Relaxed structures: TmRe2

In TmRe2, one Re atom in 24 (6-fold site) was replaced by Mn, Mo or W. All runs used one cell of 36 atoms, in which the atoms and the lattice relaxed.

TmRe2 (P63/mmc), spin-polarized, relaxed in PBEsol:
{"group": "P6_3/mmc", "cell": {"a": 5.335, "c": 8.639}, "sites": [["Re", "2a", 0, 0, 0], ["Re", "6h", 0.1709, 0.3419, 0.75], ["Tm", "4f", "1/3", "2/3", 0.0627]]}

TmRe2 (P63/mmc), spin-polarized, relaxed in r2SCAN:
{"group": "P6_3/mmc", "cell": {"a": 5.372, "c": 8.691}, "sites": [["Re", "2a", 0, 0, 0], ["Re", "6h", 0.1714, 0.3427, 0.75], ["Tm", "4f", "1/3", "2/3", 0.0627]]}

Mn substituting for Re (6-fold site) in TmRe2 (P63/mmc), 1 in 24, spin-polarized, relaxed in PBEsol:
{"group": "P-31m", "cell": {"a": 9.215, "c": 8.63}, "sites": [["Mn", "1a", 0, 0, 0], ["Re", "1b", 0, 0, 0.5], ["Re", "2c", "1/3", "2/3", 0], ["Re", "2d", "1/3", "2/3", 0.5], ["Re", "6k", 0, 0.1685, 0.2473], ["Re", "12l", 0.162, 0.4948, 0.2497], ["Tm", "6k", 0, 0.3321, 0.9376], ["Tm", "6k", 0, 0.3329, 0.563]]}
